Relaxed structures: InI3

Biaxial strain was applied to InI3 in the (001) plane. Positive strain is tensile. The atoms and the rest of the lattice relaxed, so that the only stress is the imposed one.

InI3 (P21/c), relaxed in r2SCAN+D3(BJ) (VASP):
{"group": "P2_1/c", "cell": {"a": 9.869, "b": 6.121, "c": 12.245, "beta": 107.69}, "sites": [["I", "4e", 0.0004, 0.7389, 0.6227], ["I", "4e", 0.3362, 0.2254, 0.7205], ["I", "4e", 0.3396, 0.7297, 0.946], ["In", "4e", 0.2073, 0.0011, 0.0508]]}

InI3 (P21/c), relaxed in rev-vdW-DF2 (VASP):
{"group": "P2_1/c", "cell": {"a": 9.834, "b": 6.027, "c": 12.135, "beta": 107.55}, "sites": [["I", "4e", 0.0006, 0.745, 0.6254], ["I", "4e", 0.3372, 0.2158, 0.7237], ["I", "4e", 0.3422, 0.7236, 0.9433], ["In", "4e", 0.2089, 0.0017, 0.0511]]}

InI3 (P21/c), relaxed in LDA (SIESTA):
{"group": "P2_1/c", "cell": {"a": 9.526, "b": 5.77, "c": 11.739, "beta": 107.42}, "sites": [["I", "4e", 0.0015, 0.7467, 0.1288], ["I", "4e", 0.3391, 0.2, 0.7279], ["I", "4e", 0.346, 0.7141, 0.9399], ["In", "4e", 0.2108, 0.0041, 0.0513]]}

InI3 (P21/c), -3% biaxial strain in the (001) plane, relaxed in r2SCAN+D3(BJ) (VASP):
{"group": "P2_1/c", "cell": {"a": 9.573, "b": 5.938, "c": 12.591, "beta": 107.35}, "sites": [["I", "4e", 0.0016, 0.2453, 0.8794], ["I", "4e", 0.3366, 0.2176, 0.7196], ["I", "4e", 0.344, 0.727, 0.9458], ["In", "4e", 0.2111, 0.0047, 0.0515]]}

InI3 (P21/c), -3% biaxial strain in the (001) plane, relaxed in rev-vdW-DF2 (VASP):
{"group": "P2_1/c", "cell": {"a": 9.541, "b": 5.845, "c": 12.496, "beta": 107.15}, "sites": [["I", "4e", 0.0013, 0.2485, 0.3768], ["I", "4e", 0.3374, 0.2075, 0.7226], ["I", "4e", 0.346, 0.722, 0.9428], ["In", "4e", 0.2125, 0.0061, 0.0518]]}

InI3 (P21/c), -3% biaxial strain in the (001) plane, relaxed in LDA (SIESTA):
{"group": "P2_1/c", "cell": {"a": 9.237, "b": 5.597, "c": 12.129, "beta": 106.68}, "sites": [["I", "4e", 0.0013, 0.2402, 0.374], ["I", "4e", 0.3388, 0.1924, 0.7264], ["I", "4e", 0.3487, 0.7141, 0.9384], ["In", "4e", 0.2139, 0.0095, 0.0519]]}

InI3 (P21/c), -1.5% biaxial strain in the (001) plane, relaxed in r2SCAN+D3(BJ) (VASP):
{"group": "P2_1/c", "cell": {"a": 9.72, "b": 6.03, "c": 12.421, "beta": 107.59}, "sites": [["I", "4e", 0.0006, 0.242, 0.8783], ["I", "4e", 0.3365, 0.2217, 0.72], ["I", "4e", 0.342, 0.7282, 0.946], ["In", "4e", 0.2093, 0.0023, 0.0511]]}

InI3 (P21/c), -1.5% biaxial strain in the (001) plane, relaxed in rev-vdW-DF2 (VASP):
{"group": "P2_1/c", "cell": {"a": 9.688, "b": 5.936, "c": 12.314, "beta": 107.41}, "sites": [["I", "4e", 0, 0.2483, 0.8756], ["I", "4e", 0.3374, 0.2115, 0.7232], ["I", "4e", 0.3442, 0.7226, 0.9432], ["In", "4e", 0.2107, 0.0041, 0.0513]]}

InI3 (P21/c), -1.5% biaxial strain in the (001) plane, relaxed in LDA (SIESTA):
{"group": "P2_1/c", "cell": {"a": 9.38, "b": 5.684, "c": 11.932, "beta": 107.15}, "sites": [["I", "4e", 0.0003, 0.7434, 0.1276], ["I", "4e", 0.3391, 0.1961, 0.7272], ["I", "4e", 0.3474, 0.7138, 0.9393], ["In", "4e", 0.2124, 0.0066, 0.0516]]}

InI3 (P21/c), +1.5% biaxial strain in the (001) plane, relaxed in r2SCAN+D3(BJ) (VASP):
{"group": "P2_1/c", "cell": {"a": 10.016, "b": 6.214, "c": 12.063, "beta": 107.7}, "sites": [["I", "4e", 0.0009, 0.7356, 0.6237], ["I", "4e", 0.3357, 0.2292, 0.7211], ["I", "4e", 0.337, 0.7314, 0.946], ["In", "4e", 0.2054, 0.5001, 0.5507]]}

InI3 (P21/c), +1.5% biaxial strain in the (001) plane, relaxed in rev-vdW-DF2 (VASP):
{"group": "P2_1/c", "cell": {"a": 9.984, "b": 6.117, "c": 11.947, "beta": 107.55}, "sites": [["I", "4e", 0.0013, 0.7418, 0.6264], ["I", "4e", 0.3367, 0.2196, 0.7243], ["I", "4e", 0.3399, 0.7251, 0.9433], ["In", "4e", 0.207, 0.0007, 0.0508]]}

InI3 (P21/c), +1.5% biaxial strain in the (001) plane, relaxed in LDA (SIESTA):
{"group": "P2_1/c", "cell": {"a": 9.666, "b": 5.857, "c": 11.55, "beta": 107.51}, "sites": [["I", "4e", 0.0021, 0.7499, 0.63], ["I", "4e", 0.3387, 0.2041, 0.7285], ["I", "4e", 0.3444, 0.7145, 0.9403], ["In", "4e", 0.2091, 0.0019, 0.0511]]}

InI3 (P21/c), +3% biaxial strain in the (001) plane, relaxed in r2SCAN+D3(BJ) (VASP):
{"group": "P2_1/c", "cell": {"a": 10.164, "b": 6.305, "c": 11.874, "beta": 107.64}, "sites": [["I", "4e", 0.0012, 0.7324, 0.6248], ["I", "4e", 0.3342, 0.7332, 0.946], ["I", "4e", 0.3348, 0.2327, 0.722], ["In", "4e", 0.2033, 0.5008, 0.5508]]}

InI3 (P21/c), +3% biaxial strain in the (001) plane, relaxed in rev-vdW-DF2 (VASP):
{"group": "P2_1/c", "cell": {"a": 10.131, "b": 6.207, "c": 11.75, "beta": 107.5}, "sites": [["I", "4e", 0.0017, 0.7387, 0.6275], ["I", "4e", 0.3362, 0.2235, 0.7254], ["I", "4e", 0.3372, 0.7265, 0.9434], ["In", "4e", 0.205, 0.5001, 0.5509]]}

InI3 (P21/c), +3% biaxial strain in the (001) plane, relaxed in LDA (SIESTA):
{"group": "P2_1/c", "cell": {"a": 9.809, "b": 5.943, "c": 11.346, "beta": 107.48}, "sites": [["I", "4e", 0.0025, 0.7464, 0.6312], ["I", "4e", 0.3384, 0.208, 0.7294], ["I", "4e", 0.3424, 0.7154, 0.9405], ["In", "4e", 0.2074, 0.0005, 0.051]]}

InI3 (P21/c), +3% biaxial strain in the (001) plane, other dimensions held, relaxed in r2SCAN+D3(BJ) (VASP):
{"group": "P2_1/c", "cell": {"a": 10.164, "b": 6.305, "c": 12.281, "beta": 108.18}, "sites": [["I", "4e", 0.001, 0.7325, 0.6215], ["I", "4e", 0.333, 0.7357, 0.9474], ["I", "4e", 0.3346, 0.2368, 0.7197], ["In", "4e", 0.2034, 0.5012, 0.5507]]}

InI3 (P21/c), +3% biaxial strain in the (001) plane, other dimensions held, relaxed in rev-vdW-DF2 (VASP):
{"group": "P2_1/c", "cell": {"a": 10.131, "b": 6.207, "c": 12.168, "beta": 108.04}, "sites": [["I", "4e", 0.0014, 0.7384, 0.6242], ["I", "4e", 0.3358, 0.2278, 0.723], ["I", "4e", 0.3359, 0.7295, 0.9449], ["In", "4e", 0.2051, 0.5004, 0.5509]]}

InI3 (P21/c), +3% biaxial strain in the (001) plane, other dimensions held, relaxed in LDA (SIESTA):
{"group": "P2_1/c", "cell": {"a": 9.808, "b": 5.943, "c": 11.774, "beta": 107.91}, "sites": [["I", "4e", 0.0022, 0.7456, 0.6279], ["I", "4e", 0.3378, 0.2133, 0.727], ["I", "4e", 0.3414, 0.7201, 0.9416], ["In", "4e", 0.2074, 0.0007, 0.0508]]}
